Relaxed structures: Ca9In3N2

One point defect at a time was put into Ca9In3N2: N vacancy; In vacancy (site 2 of 2). The perfect cell has 28 atoms. Its lattice was held, and the atoms relaxed.

Ca9In3N2 (P-3m1), relaxed in r2SCAN (our DFT code):
{"group": "P-3m1", "cell": {"a": 7.069, "c": 8.693}, "sites": [["Ca", "3e", 0, 0.5, 0], ["Ca", "6i", 0.1762, 0.3523, 0.6828], ["In", "1a", 0, 0, 0], ["In", "2d", "1/3", "2/3", 0.3437], ["N", "2d", "1/3", "2/3", 0.8341]]}

Ca9In3N2 (P-3m1), relaxed in PBEsol (our DFT code):
{"group": "P-3m1", "cell": {"a": 6.995, "c": 8.594}, "sites": [["Ca", "3e", 0, 0.5, 0], ["Ca", "6i", 0.1757, 0.3514, 0.3182], ["In", "1a", 0, 0, 0], ["In", "2d", "1/3", "2/3", 0.6567], ["N", "2d", "1/3", "2/3", 0.1665]]}

Ca9In3N2 (P-3m1), relaxed in LDA (CP2K):
{"group": "P-3m1", "cell": {"a": 6.909, "c": 8.486}, "sites": [["Ca", "3e", 0, 0.5, 0], ["Ca", "6i", 0.1746, 0.3493, 0.3199], ["In", "1a", 0, 0, 0], ["In", "2d", "1/3", "2/3", 0.6578], ["N", "2d", "1/3", "2/3", 0.1665]]}

A neutral N vacancy in Ca9In3N2 (P-3m1), 28-atom cell, relaxed in r2SCAN (our DFT code):
27
Lattice="7.0693 0 0 -3.5346 6.1222 0 0 0 17.3867" pbc="T T T"
In 0 0 0.033
Ca 0 2.045 2.912
In 3.535 2.041 2.906
Ca -1.764 5.1 2.912
Ca 1.764 5.1 2.912
In 0 4.081 5.687
Ca 1.859 1.073 5.957
Ca 5.211 1.073 5.957
Ca 3.535 3.976 5.957
N 3.535 2.041 7.263
In 0 0 8.715
Ca 3.535 0.001 8.697
Ca 1.768 3.061 8.697
Ca 5.301 3.061 8.697
N 0 4.081 10.138
Ca 0 2.154 11.445
Ca -1.669 5.045 11.445
Ca 1.669 5.045 11.445
In 3.535 2.041 11.66
Ca 1.856 1.072 14.55
Ca 5.213 1.072 14.55
Ca 3.535 3.979 14.55
In 0 4.081 14.454
N 3.535 2.041 15.923
Ca 3.535 0.091 17.297
Ca 1.846 3.016 17.297
Ca 5.223 3.016 17.297

A neutral N vacancy in Ca9In3N2 (P-3m1), 28-atom cell, relaxed in PBEsol (our DFT code):
27
Lattice="6.995 0 0 -3.4975 6.0579 0 0 0 17.188" pbc="T T T"
In 0 0 0.037
Ca 0 2.022 2.878
In 3.498 2.019 2.87
Ca -1.746 5.047 2.878
Ca 1.746 5.047 2.878
In 0 4.039 5.62
Ca 1.836 1.06 5.879
Ca 5.159 1.06 5.879
Ca 3.498 3.938 5.879
N 3.498 2.019 7.174
In 0 0 8.612
Ca 3.498 0.001 8.597
Ca 1.75 3.028 8.597
Ca 5.245 3.028 8.597
N 0 4.039 10.027
Ca 0 2.127 11.324
Ca -1.656 4.995 11.324
Ca 1.656 4.995 11.324
In 3.498 2.019 11.524
In 0 4.039 14.295
Ca 1.832 1.058 14.381
Ca 5.163 1.058 14.381
Ca 3.498 3.942 14.381
N 3.498 2.019 15.743
Ca 3.498 0.087 17.104
Ca 1.824 2.986 17.104
Ca 5.171 2.986 17.104

A neutral N vacancy in Ca9In3N2 (P-3m1), 28-atom cell, relaxed in LDA (CP2K):
27
Lattice="6.9094 0 0 -3.4547 5.9837 0 0 0 16.9721" pbc="T T T"
In 0 0 0.04
Ca 0 1.997 2.843
In 3.455 1.995 2.829
Ca -1.725 4.985 2.843
Ca 1.725 4.985 2.843
In 0 3.989 5.549
Ca 1.803 1.041 5.79
Ca 5.106 1.041 5.79
Ca 3.455 3.902 5.79
N 3.455 1.995 7.083
In 0 0 8.5
Ca 3.455 0.001 8.489
Ca 1.728 2.992 8.489
Ca 5.181 2.992 8.489
N 0 3.989 9.899
Ca 0 2.087 11.194
Ca -1.647 4.94 11.194
Ca 1.647 4.94 11.194
In 3.455 1.995 11.376
In 0 3.989 14.124
Ca 1.8 1.039 14.192
Ca 5.109 1.039 14.192
Ca 3.455 3.905 14.192
N 3.455 1.995 15.545
Ca 3.455 0.077 16.9
Ca 1.794 2.953 16.9
Ca 5.115 2.953 16.9

A neutral In vacancy (site 2 of 2) in Ca9In3N2 (P-3m1), 28-atom cell, relaxed in r2SCAN (our DFT code):
27
Lattice="7.0693 0 0 -3.5346 6.1222 0 0 0 17.3867" pbc="T T T"
N 0 4.081 1.476
Ca 0 2.115 2.707
Ca -1.703 5.065 2.707
Ca 1.703 5.065 2.707
In 3.535 2.041 3.033
Ca 1.861 1.074 5.939
Ca 5.208 1.074 5.939
Ca 3.535 3.973 5.939
N 3.535 2.041 7.233
In 0 0 8.609
Ca 3.535 0.026 8.76
Ca 1.79 3.048 8.76
Ca 5.279 3.048 8.76
N 0 4.081 10.119
Ca 0 2.15 11.459
Ca -1.673 5.047 11.459
Ca 1.673 5.047 11.459
In 3.535 2.041 11.704
In 0 4.081 14.4
Ca 1.868 1.078 14.625
Ca 5.201 1.078 14.625
Ca 3.535 3.965 14.625
N 3.535 2.041 15.949
In 0 0 17.339
Ca 3.535 0.011 17.382
Ca 1.777 3.056 17.382
Ca 5.292 3.056 17.382

A neutral In vacancy (site 2 of 2) in Ca9In3N2 (P-3m1), 28-atom cell, relaxed in PBEsol (our DFT code):
27
Lattice="6.995 0 0 -3.4975 6.0579 0 0 0 17.188" pbc="T T T"
N 0 4.039 1.466
Ca 0 2.089 2.688
Ca -1.688 5.013 2.688
Ca 1.688 5.013 2.688
In 3.498 2.019 2.985
Ca 1.836 1.06 5.862
Ca 5.159 1.06 5.862
Ca 3.498 3.937 5.862
N 3.498 2.019 7.141
In 0 0 8.528
Ca 3.498 0.024 8.658
Ca 1.77 3.017 8.658
Ca 5.225 3.017 8.658
N 0 4.039 10.006
Ca 0 2.122 11.338
Ca -1.66 4.997 11.338
Ca 1.66 4.997 11.338
In 3.498 2.019 11.565
In 0 4.039 14.241
Ca 1.844 1.064 14.448
Ca 5.151 1.064 14.448
Ca 3.498 3.929 14.448
N 3.498 2.019 15.762
In 0 0 17.137
Ca 3.498 0.01 17.183
Ca 1.758 3.024 17.183
Ca 5.237 3.024 17.183

A neutral In vacancy (site 2 of 2) in Ca9In3N2 (P-3m1), 28-atom cell, relaxed in LDA (CP2K):
27
Lattice="6.9094 0 0 -3.4547 5.9837 0 0 0 16.9721" pbc="T T T"
N 0 3.989 1.438
Ca 0 2.048 2.657
Ca -1.681 4.96 2.657
Ca 1.681 4.96 2.657
In 3.455 1.995 2.945
Ca 1.802 1.041 5.779
Ca 5.107 1.041 5.779
Ca 3.455 3.902 5.779
N 3.455 1.995 7.059
In 0 0 8.422
Ca 3.455 0.028 8.559
Ca 1.751 2.978 8.559
Ca 5.158 2.978 8.559
N 0 3.989 9.888
Ca 0 2.084 11.216
Ca -1.65 4.942 11.216
Ca 1.65 4.942 11.216
In 3.455 1.995 11.406
In 0 3.989 14.071
Ca 1.81 1.045 14.252
Ca 5.1 1.045 14.252
Ca 3.455 3.894 14.252
N 3.455 1.995 15.56
In 0 0 16.921
Ca 3.455 0.008 16.961
Ca 1.734 2.988 16.961
Ca 5.175 2.988 16.961
